Relaxed structures: TiH2

In TiH2, one Ti atom in 8 was replaced by Mn, Fe or Pb. All runs used one cell of 24 atoms, in which the atoms and the lattice relaxed.

Mn substituting for Ti in TiH2 (Fm-3m), 1 in 8, spin-polarized, relaxed in r2SCAN (VASP):
{"group": "Fm-3m", "cell": {"a": 8.806}, "sites": [["H", "32f", 0.1246, 0.1246, 0.3754], ["H", "32f", 0.1257, 0.1257, 0.1257], ["Mn", "4a", 0, 0, 0], ["Ti", "4b", 0, 0, 0.5], ["Ti", "24d", 0, 0.25, 0.25]]}

Mn substituting for Ti in TiH2 (Fm-3m), 1 in 8, spin-polarized, relaxed in PBEsol (VASP):
{"group": "Fm-3m", "cell": {"a": 8.681}, "sites": [["H", "32f", 0.1205, 0.1205, 0.1205], ["H", "32f", 0.1249, 0.1249, 0.3751], ["Mn", "4a", 0, 0, 0], ["Ti", "4b", 0, 0, 0.5], ["Ti", "24d", 0, 0.25, 0.25]]}

Fe substituting for Ti in TiH2 (Fm-3m), 1 in 8, spin-polarized, relaxed in r2SCAN (VASP):
{"group": "Fm-3m", "cell": {"a": 8.769}, "sites": [["Fe", "4a", 0, 0, 0], ["H", "32f", 0.1228, 0.1228, 0.1228], ["H", "32f", 0.1246, 0.1246, 0.3754], ["Ti", "4b", 0, 0, 0.5], ["Ti", "24d", 0, 0.25, 0.25]]}

Fe substituting for Ti in TiH2 (Fm-3m), 1 in 8, spin-polarized, relaxed in PBEsol (VASP):
{"group": "Fm-3m", "cell": {"a": 8.645}, "sites": [["Fe", "4a", 0, 0, 0], ["H", "32f", 0.1178, 0.1178, 0.1178], ["H", "32f", 0.1249, 0.1249, 0.3751], ["Ti", "4b", 0, 0, 0.5], ["Ti", "24d", 0, 0.25, 0.25]]}

Pb substituting for Ti in TiH2 (Fm-3m), 1 in 8, relaxed in r2SCAN (VASP):
{"group": "Fm-3m", "cell": {"a": 9.081}, "sites": [["H", "32f", 0.1221, 0.1221, 0.3779], ["H", "32f", 0.156, 0.156, 0.156], ["Pb", "4a", 0, 0, 0], ["Ti", "4b", 0, 0, 0.5], ["Ti", "24d", 0, 0.25, 0.25]]}

Pb substituting for Ti in TiH2 (Fm-3m), 1 in 8, relaxed in PBEsol (VASP):
{"group": "Fm-3m", "cell": {"a": 9.003}, "sites": [["H", "32f", 0.1224, 0.1224, 0.3776], ["H", "32f", 0.1579, 0.1579, 0.1579], ["Pb", "4a", 0, 0, 0], ["Ti", "4b", 0, 0, 0.5], ["Ti", "24d", 0, 0.25, 0.25]]}
